Relaxed structures: GaInN2

One point defect at a time was put into GaInN2: N vacancy (next to 3 Ga and 1 In); N interstitial; H interstitial. The perfect cell has 36 atoms. Its lattice was held, and the atoms relaxed.

A neutral N vacancy (next to 3 Ga and 1 In) in GaInN2 (P3m1), 36-atom cell, relaxed in PBEsol:
{"group": "R3m", "cell": {"a": 10.065, "c": 16.487}, "sites": [["Ga", "9b", 0.0912, 0.5456, 0.6651], ["Ga", "9b", 0.1087, 0.2175, 0.6701], ["Ga", "9b", 0.1105, 0.2211, 0.3334], ["In", "3a", 0, 0, 0.164], ["In", "3a", 0, 0, 0.5009], ["In", "3a", 0, 0, 0.8544], ["In", "18c", 0.0007, 0.3339, 0.499], ["N", "3a", 0, 0, 0.296], ["N", "3a", 0, 0, 0.6318], ["N", "9b", 0.1074, 0.2148, 0.7872], ["N", "9b", 0.1105, 0.2209, 0.4499], ["N", "9b", 0.1111, 0.5555, 0.7802], ["N", "18c", 0.0048, 0.3352, 0.2977]]}

A neutral N interstitial in GaInN2 (P3m1), 36-atom cell, spin-polarized, relaxed in PBEsol:
37
Lattice="5.0326 -2.9056 5.4956 5.0326 2.9056 -5.4956 0 5.8111 5.4956" pbc="T T T"
In 5.047 2.904 -2.715
N 5.067 2.896 -0.553
Ga 1.679 0.918 0
Ga 5.043 0.962 0.03
Ga 8.372 0.974 0.038
Ga 3.399 3.898 0
Ga 4.803 6.912 0.035
Ga 6.794 3.693 0.096
N 1.68 0.935 1.916
N 3.386 3.889 1.916
N 5.034 6.779 1.931
N 5.04 0.964 1.955
N 8.392 0.96 1.97
N 6.711 3.827 1.997
In 1.602 2.949 2.413
In 6.73 5.8 2.722
In 3.354 0.019 2.776
In 6.713 -0.002 2.786
In 5.016 2.897 2.776
In 8.408 2.89 2.808
In 3.363 5.8 2.781
N 1.13 3.221 4.454
N 3.393 -0.071 4.918
N 5.113 2.908 4.918
N 3.38 5.786 4.943
N 6.704 5.815 4.922
N 6.732 -0.013 4.959
N 8.299 2.922 4.952
N 2.156 2.629 5.087
Ga 5.01 0.982 5.45
Ga 6.697 3.885 5.533
Ga 3.554 3.892 5.591
N 4.905 1.042 7.337
N 3.396 3.897 7.493
N 6.719 3.875 7.466
In 5.057 2.896 8.304
N 4.973 2.974 10.448

A neutral H interstitial in GaInN2 (P3m1), 36-atom cell, relaxed in PBEsol:
37
Lattice="5.0326 -2.9056 5.4956 5.0326 2.9056 -5.4956 0 5.8111 5.4956" pbc="T T T"
In 5.024 2.944 -2.723
N 5.04 2.922 -0.573
H 6.242 6.088 -0.161
Ga 1.679 0.97 0.008
Ga 5.019 0.983 -0.004
Ga 8.334 1.033 -0.006
Ga 6.768 3.775 -0.003
Ga 3.36 3.882 0.008
Ga 4.523 7.08 0.116
N 1.672 0.959 1.921
N 5.033 0.974 1.916
N 8.374 0.98 1.919
N 3.366 3.893 1.921
N 6.705 3.892 1.904
N 4.985 6.813 1.91
In 3.36 0.001 2.724
In 1.682 2.909 2.684
In 5.039 2.91 2.724
In 8.376 2.922 2.73
In 6.688 5.83 2.712
In 6.704 0.009 2.754
In 3.322 5.808 2.773
N 1.986 2.733 4.823
N 3.39 -0.011 4.892
N 6.726 -0.003 4.922
N 5.065 2.89 4.892
N 8.302 2.922 4.895
N 3.349 5.806 4.923
N 6.684 5.832 4.886
Ga 5.055 0.962 5.49
Ga 3.475 3.883 5.493
Ga 6.633 3.897 5.49
N 5.029 0.977 7.419
N 3.342 3.879 7.4
N 6.698 3.889 7.414
In 5.018 2.916 8.226
N 4.981 2.981 10.39
